Crystal record: AuTaNbSb3 (I212121)

This crystal was derived from CuNb2Sb3 (P-4m2) by replacing 50% of the Nb by Ta in an ordered pattern, then replacing Cu by Au.

The geometry is from r2SCAN (VASP, 500 eV cutoff) under symmetry constraints. Single-point runs followed with the hybrid HSE06 (VASP). Values from PBEsol (VASP) and the machine-learned potential PET-OMat-S follow a separate relaxation.

Computing times, on virtual CPUs of a shared Intel Xeon server
Method | k-points | One run
r2SCAN (VASP) | 6×6×6 | not given
r2SCAN (GPAW) | 6×6×6 | 16 min on 8 CPUs
PBEsol (VASP) | 6×6×6 | not given
r2SCAN-L (VASP) | 6×6×6 | not given
HSE06 (VASP) | 6×6×6 | not given
PET-OMat-S | n/a | under 1 s on 1 CPU
One run is the wall time to compute the 12-atom cell from scratch, at fixed geometry with those k-points, plus any analysis of its bands, orbitals and charges, which differs between methods. HSE06 (VASP) takes its exact exchange from every second k-point along each axis.

HSE06 tends to make a metal's bands too wide and its moments too large, so a GGA is often nearer to measurement. The density of states is a broadened average over interpolated bands, and can be 20% or more from the value at the Fermi level itself.

data_AuTaNbSb3
_symmetry_space_group_name_H-M 'I212121'
_symmetry_Int_Tables_number 24
_cell_length_a 5.457
_cell_length_b 5.458
_cell_length_c 16.856
_cell_angle_alpha 90
_cell_angle_beta 90
_cell_angle_gamma 90
loop_
_atom_site_label
_atom_site_fract_x
_atom_site_fract_y
_atom_site_fract_z
Au1 0.25 0.5015 0
Ta1 0 0.25 0.3679
Nb1 0 0.25 0.8676
Sb1 0.25 0.0014 0
Sb2 0 0.25 0.1932
Sb3 0 0.25 0.693

Property | Method and value
Formation energy (eV/atom) | r2SCAN gives −0.136, PBEsol gives −0.164, PET-OMat-S gives −0.088
Volume per atom (Å³) | r2SCAN gives 20.92, PBEsol gives 20.42, PET-OMat-S gives 21.33
Bulk modulus (GPa) | PET-OMat-S gives 119
Density of states within 0.4 eV of E_F (states/eV per atom) | r2SCAN gives 0.50, HSE06 gives 0.40, PBEsol gives 0.51

It has no band gap in r2SCAN, and the states at the Fermi level are mainly Nb d and Ta d. It has none in HSE06 either.

At 0 K, PET-OMat-S finds no imaginary vibration in a supercell of 48 atoms.